Computed properties of Ga2Al2PSbAs2 (Pm)

This crystal was modelled from Ga2Al2PAs3 (Pmm2; itself made from AlAs by substitution) by replacing 33.3% of the As by Sb in an ordered pattern.

How was it computed?
r2SCAN: meta-GGA DFT (VASP), gave the structure
HSE06: hybrid DFT (VASP), relaxed for itself
PBEsol: plane-wave DFT (VASP), relaxed for itself

Computing times, on virtual CPUs of a shared Intel Xeon server
Method | k-points | One run
r2SCAN (VASP) | 7×3×5 | not given
PBEsol (VASP) | 7×3×5 | not given
r2SCAN+D3(BJ) (GPAW) | 7×3×5 | 2.9 min on 4 CPUs
HSEsol (VASP) | 4×2×3 | not given
HSE06 (VASP) | 4×2×3 | not given
One run is the wall time to compute the 8-atom cell from scratch, at fixed geometry with those k-points, plus any analysis of its bands, orbitals and charges, which differs between methods. Semilocal runs correct the energies, forces and stresses of HSEsol (VASP) and HSE06 (VASP) for a coarse k-mesh, and a single run's time leaves them out.

Spin-orbit coupling is left out of the properties listed below, though the crystal holds Sb. The formation energy's elemental references include orthorhombic P. The HSE06 k-mesh is coarse, which can put its gap about 0.05 eV off.

What does the calculation predict?
Property | Method and value
Band gap (eV) | r2SCAN gives 0.75, HSE06 gives 1.16, PBEsol gives 0.38
Formation energy (eV/atom) | r2SCAN gives −0.451, HSE06 gives −0.461, PBEsol gives −0.302
Volume per atom (Å³) | r2SCAN gives 23.63, HSE06 gives 23.68, PBEsol gives 23.54
Bulk modulus (GPa) | r2SCAN gives 72, PBEsol gives 68

In r2SCAN the gap is indirect. GAM in the program VASP disagrees on the formation energy, giving −0.014 eV/atom.

What is known of its stability?
At 0 K, PBEsol finds no imaginary vibration at the zone centre. Its r2SCAN energy of mixing from Ga2Al2PAs3 and Ga2Al2PSb3 in the Pmm2 structure is +20 meV/atom.

Where are the atoms?
Monoclinic, Pm (No. 6), with a = 5.729 Å, b = 4.059 Å, c = 8.129 Å, β = 90.0°
Al 1a (0.966, 0, 0.758), 1a (0.005, 0, 0.243)
P 1a (0.751, 0, 0.009)
Ga 1b (0.506, 1/2, 0.486), 1b (0.520, 1/2, 0.013)
Sb 1b (0.251, 1/2, 0.753)
As 1a (0.752, 0, 0.492), 1b (0.250, 1/2, 0.246)